Orthorhombic Lu5Cr2B2C5 from first principles

The starting structure is that of Lu5Re2C7 (Cmmm), with Re replaced by Cr, and the C on one of its sites replaced by B.

Method
VASP relaxed the atoms and the lattice in PBE, with PBE PAW potentials (B, C, Cr_pv, Lu_3), a 520 eV cutoff, Gaussian smearing of 0.1 eV and 4×4×8 k-points along the computed cell's own vectors. The spins are collinear and spin–orbit coupling is left out, so no moment has an orbital part. An atom's moment is the part within a sphere round it, so the atoms' moments needn't add up to the cell's. In a test, a search of spin orders like the one below ended with antiparallel spins for three in four known antiferromagnets, and with parallel ones for seven in eight ferromagnets.

Computing times, on virtual CPUs of a shared server
Method | k-points | Work | Runs | Total CPU time
PBE (VASP) | 4×4×8 | 1 cell of 14 atoms, relaxed | 7 | 13 h
A total includes any relaxation, mostly from another method's geometry, and further runs for band edges, spin states, other properties or references, whose cells and meshes can differ.

The PBE formation energy is against the pure elements, each relaxed by the same method, and has no fitted corrections. In a test on known compounds, such values lay typically 0.05 eV per atom from measured enthalpies, and over 0.18 in one case of ten. It doesn't show whether the crystal is stable against other compounds.

Structure
The crystal is orthorhombic, Cmmm (No. 65), with a = 7.846 Å, b = 14.517 Å, c = 3.344 Å. These and the sites are of the conventional cell, and the computed one has 14 atoms.

Element | Site | Position | Spin moment in PBE (μB)
B | 4e | 1/4, 1/4, 0 | 0.00
C | 4g | 0.1728, 0, 0 | 0.00
C | 2a | 0, 0, 0 | 0.00
C | 4j | 0, 0.3755, 1/2 | 0.00
Cr | 4i | 0, 0.2966, 0 | 0.00
Lu | 8q | 0.2050, 0.1262, 1/2 | 0.00
Lu | 2b | 0, 1/2, 0 | 0.00

Results
Property | Method and value
Net spin moment of the 14-atom cell | PBE gives 0.00 μB
Formation energy | PBE gives −0.227 eV/atom
Volume | PBE gives 13.60 Å³ per atom

In PBE the state given has no atom with a moment of 0.1 μB or more, and no gap or one of under 0.1 eV. Its spins started with sizes of 3 μB on Cr. The crystal was first relaxed from a start with parallel spins, and two other patterns of signs were then tried at that geometry. The first state is the one given. The nearest other had antiparallel spins that cancel, and lay within 1 meV per atom of Cr of it, above or below. So small a difference leaves the true order open. The relaxation kept the symmetry of the atoms and their starting spins. Any distortions of under 0.02 Å were then averaged out.